Relaxed structures: CoP

The crystal structure of CoP was changed from Pnma to rocksalt, WC type or NiAs type. The composition was held, and the atoms and the lattice relaxed within each structure's symmetry.

CoP (Pnma), relaxed in r2SCAN (VASP):
{"group": "Pnma", "cell": {"a": 5.023, "b": 3.249, "c": 5.506}, "sites": [["Co", "4c", 0.001, 0.75, 0.1975], ["P", "4c", 0.1916, 0.25, 0.4185]]}

CoP (Pnma), relaxed in PBEsol (GPAW):
{"group": "Pnma", "cell": {"a": 5.015, "b": 3.243, "c": 5.483}, "sites": [["Co", "4c", 0.0021, 0.25, 0.8045], ["P", "4c", 0.1902, 0.25, 0.4171]]}

CoP (Pnma), relaxed in LDA (VASP):
{"group": "Pnma", "cell": {"a": 4.975, "b": 3.218, "c": 5.439}, "sites": [["Co", "4c", 0.0022, 0.25, 0.8045], ["P", "4c", 0.1912, 0.25, 0.4168]]}

CoP (Fm-3m), unstable to distortion according to a learned potential, relaxed in r2SCAN (VASP):
{"group": "Fm-3m", "cell": {"a": 4.601}, "sites": [["Co", "4a", 0, 0, 0], ["P", "4b", 0, 0, 0.5]]}

CoP (Fm-3m), unstable to distortion according to a learned potential, relaxed in PBEsol (GPAW):
{"group": "Fm-3m", "cell": {"a": 4.574}, "sites": [["Co", "4a", 0, 0, 0], ["P", "4b", 0, 0, 0.5]]}

CoP (Fm-3m), unstable to distortion according to a learned potential, relaxed in LDA (VASP):
{"group": "Fm-3m", "cell": {"a": 4.535}, "sites": [["Co", "4a", 0, 0, 0], ["P", "4b", 0, 0, 0.5]]}

CoP (P-6m2), unstable to distortion according to a learned potential, relaxed in r2SCAN (VASP):
{"group": "P-6m2", "cell": {"a": 3.313, "c": 2.465}, "sites": [["Co", "1a", 0, 0, 0], ["P", "1d", "1/3", "2/3", 0.5]]}

CoP (P-6m2), unstable to distortion according to a learned potential, relaxed in PBEsol (GPAW):
{"group": "P-6m2", "cell": {"a": 3.304, "c": 2.475}, "sites": [["Co", "1a", 0, 0, 0], ["P", "1d", "1/3", "2/3", 0.5]]}

CoP (P-6m2), unstable to distortion according to a learned potential, relaxed in LDA (VASP):
{"group": "P-6m2", "cell": {"a": 3.277, "c": 2.452}, "sites": [["Co", "1a", 0, 0, 0], ["P", "1d", "1/3", "2/3", 0.5]]}

CoP (P63/mmc), unstable to distortion according to a learned potential, relaxed in r2SCAN (VASP):
{"group": "P6_3/mmc", "cell": {"a": 3.345, "c": 4.834}, "sites": [["Co", "2a", 0, 0, 0], ["P", "2c", "1/3", "2/3", 0.25]]}

CoP (P63/mmc), unstable to distortion according to a learned potential, relaxed in PBEsol (GPAW):
{"group": "P6_3/mmc", "cell": {"a": 3.337, "c": 4.821}, "sites": [["Co", "2a", 0, 0, 0], ["P", "2c", "1/3", "2/3", 0.25]]}

CoP (P63/mmc), unstable to distortion according to a learned potential, relaxed in LDA (VASP):
{"group": "P6_3/mmc", "cell": {"a": 3.311, "c": 4.777}, "sites": [["Co", "2a", 0, 0, 0], ["P", "2c", "1/3", "2/3", 0.25]]}
